Relaxed structures from a DFT study of Si (Fd-3m) with As on 0.463% of the Si sites (2.3×10²⁰ cm⁻³); periodic array of neutral dopants, at the undoped r2SCAN lattice

They can include metastable forms, forms that only their symmetry keeps from distorting, and reference structures, such as a clean host or a free molecule. Many lattices were held, and may come from another functional.

A doped cell (1 As and 215 Si atoms), relaxed in r2SCAN on the undoped crystal's lattice:
216
Lattice="16.333 0 0 0 16.333 0 0 0 16.333" pbc="T T T"
Si 0.672 0.664 0.689
Si 6.134 0.697 0.689
Si 11.569 0.681 0.681
Si 3.419 3.412 0.689
Si 8.851 3.406 0.684
Si 14.289 3.403 0.68
Si 0.681 6.127 0.68
Si 6.128 6.129 0.684
Si 11.569 6.125 0.681
Si 3.403 8.847 0.681
Si 8.848 8.847 0.681
Si 14.291 8.847 0.681
Si 0.677 11.565 0.684
Si 6.125 11.567 0.68
Si 11.569 11.569 0.681
Si 3.387 14.283 0.689
Si 8.849 14.292 0.68
Si 14.288 14.288 0.684
Si 10.21 2.041 2.042
Si 15.651 2.047 2.043
Si 2.037 4.765 2.043
Si 7.487 4.765 2.042
Si 12.929 4.764 2.042
Si 4.764 7.487 2.042
Si 10.208 7.486 2.042
Si 15.652 7.487 2.042
Si 2.042 10.207 2.042
Si 7.487 10.207 2.042
Si 12.93 10.208 2.042
Si 4.769 12.929 2.043
Si 10.209 12.93 2.042
Si 15.652 12.93 2.042
Si 7.487 15.648 2.043
Si 12.929 15.653 2.042
Si 4.764 2.042 2.052
Si 2.041 15.652 2.052
Si 3.403 0.681 3.41
Si 8.847 0.682 3.403
Si 14.291 0.679 3.403
Si 0.681 3.403 3.405
Si 6.128 3.406 3.407
Si 11.569 3.403 3.403
Si 3.404 6.125 3.403
Si 8.848 6.126 3.404
Si 14.292 6.125 3.403
Si 0.68 8.847 3.403
Si 6.125 8.847 3.403
Si 11.569 8.847 3.403
Si 3.401 11.569 3.403
Si 8.847 11.569 3.403
Si 14.291 11.568 3.404
Si 0.677 14.288 3.407
Si 6.125 14.292 3.405
Si 11.569 14.291 3.403
Si 2.041 2.043 4.767
Si 7.487 2.041 4.765
Si 12.931 2.042 4.763
Si 4.764 4.764 4.765
Si 10.208 4.764 4.764
Si 15.652 4.764 4.765
Si 2.041 7.486 4.763
Si 7.486 7.486 4.764
Si 12.93 7.486 4.764
Si 4.764 10.208 4.763
Si 10.208 10.208 4.764
Si 15.652 10.208 4.764
Si 2.042 12.93 4.765
Si 7.487 12.93 4.765
Si 12.93 12.93 4.764
Si 4.765 15.651 4.767
Si 10.208 15.652 4.763
Si 15.652 15.653 4.765
Si 0.68 0.681 6.125
Si 6.126 0.681 6.125
Si 11.569 0.681 6.125
Si 3.403 3.404 6.125
Si 8.848 3.403 6.125
Si 14.291 3.403 6.125
Si 0.68 6.125 6.125
Si 6.125 6.125 6.125
Si 11.569 6.125 6.125
Si 3.403 8.847 6.125
Si 8.847 8.847 6.125
Si 14.291 8.847 6.125
Si 0.68 11.569 6.125
Si 6.125 11.569 6.125
Si 11.569 11.569 6.125
Si 3.403 14.291 6.125
Si 8.848 14.291 6.125
Si 14.291 14.291 6.125
Si 4.765 2.043 7.483
Si 10.208 2.042 7.486
Si 15.652 2.041 7.485
Si 2.042 4.764 7.485
Si 7.487 4.764 7.485
Si 12.93 4.764 7.486
Si 4.764 7.486 7.486
Si 10.208 7.486 7.486
Si 15.652 7.486 7.486
Si 2.041 10.208 7.486
Si 7.486 10.208 7.486
Si 12.93 10.208 7.486
Si 4.764 12.93 7.485
Si 10.208 12.93 7.486
Si 15.652 12.93 7.485
Si 2.041 15.651 7.483
Si 7.487 15.653 7.485
Si 12.931 15.652 7.486
Si 3.403 0.681 8.84
Si 8.847 0.679 8.847
Si 14.291 0.682 8.847
Si 0.677 3.406 8.843
Si 6.125 3.403 8.845
Si 11.569 3.403 8.846
Si 3.401 6.125 8.847
Si 8.847 6.125 8.847
Si 14.291 6.126 8.846
Si 0.68 8.847 8.846
Si 6.125 8.847 8.846
Si 11.569 8.847 8.847
Si 3.404 11.569 8.847
Si 8.848 11.568 8.846
Si 14.292 11.569 8.847
Si 0.681 14.292 8.845
Si 6.128 14.288 8.843
Si 11.569 14.291 8.846
Si 2.041 2.042 10.197
Si 7.487 2.047 10.207
Si 12.929 2.041 10.207
Si 4.769 4.765 10.207
Si 10.209 4.764 10.207
Si 15.652 4.765 10.207
Si 2.042 7.487 10.207
Si 7.487 7.487 10.207
Si 12.93 7.486 10.208
Si 4.764 10.207 10.207
Si 10.208 10.208 10.208
Si 15.652 10.207 10.207
Si 2.037 12.929 10.207
Si 7.487 12.93 10.207
Si 12.929 12.93 10.207
Si 15.651 15.648 10.207
Si 4.764 15.652 10.197
Si 10.21 15.653 10.207
Si 0.672 0.697 11.56
Si 6.134 0.664 11.56
Si 11.569 0.681 11.568
Si 3.387 3.412 11.56
Si 8.849 3.403 11.569
Si 14.288 3.406 11.566
Si 0.677 6.129 11.566
Si 6.125 6.127 11.569
Si 11.569 6.125 11.569
Si 3.403 8.847 11.568
Si 8.848 8.847 11.569
Si 14.291 8.847 11.569
Si 0.681 11.567 11.569
Si 6.128 11.565 11.566
Si 11.569 11.569 11.569
Si 3.419 14.283 11.56
Si 8.851 14.288 11.566
Si 14.289 14.292 11.569
Si 10.211 2.043 12.929
Si 15.642 2.042 12.93
Si 4.803 2.081 12.891
Si 2.041 4.775 12.93
Si 7.487 4.765 12.925
Si 12.929 4.764 12.931
Si 4.765 7.489 12.929
Si 10.208 7.486 12.93
Si 15.652 7.487 12.931
Si 2.041 10.205 12.929
Si 7.487 10.207 12.931
Si 12.931 10.208 12.93
Si 4.764 12.92 12.93
Si 10.21 12.93 12.931
Si 15.651 12.929 12.925
Si 2.002 15.613 12.891
Si 7.497 15.652 12.93
Si 12.927 15.651 12.929
As 3.403 0.681 14.291
Si 8.854 0.681 14.291
Si 14.284 0.681 14.291
Si 0.672 3.412 14.275
Si 6.134 3.412 14.308
Si 11.569 3.404 14.291
Si 3.403 6.132 14.291
Si 8.847 6.125 14.293
Si 14.291 6.125 14.29
Si 0.68 8.847 14.291
Si 6.126 8.847 14.291
Si 11.569 8.847 14.291
Si 3.403 11.562 14.291
Si 8.847 11.569 14.29
Si 14.291 11.569 14.293
Si 0.672 14.283 14.308
Si 6.134 14.283 14.275
Si 11.569 14.291 14.291
Si 7.497 2.042 15.653
Si 12.927 2.043 15.654
Si 2.002 2.081 15.692
Si 4.764 4.775 15.653
Si 10.21 4.764 15.652
Si 15.651 4.765 15.657
Si 2.041 7.489 15.654
Si 7.487 7.487 15.652
Si 12.931 7.486 15.653
Si 4.765 10.205 15.654
Si 10.208 10.208 15.653
Si 15.652 10.207 15.652
Si 2.041 12.92 15.653
Si 7.487 12.929 15.657
Si 12.929 12.93 15.652
Si 4.803 15.613 15.692
Si 10.211 15.651 15.654
Si 15.642 15.652 15.653
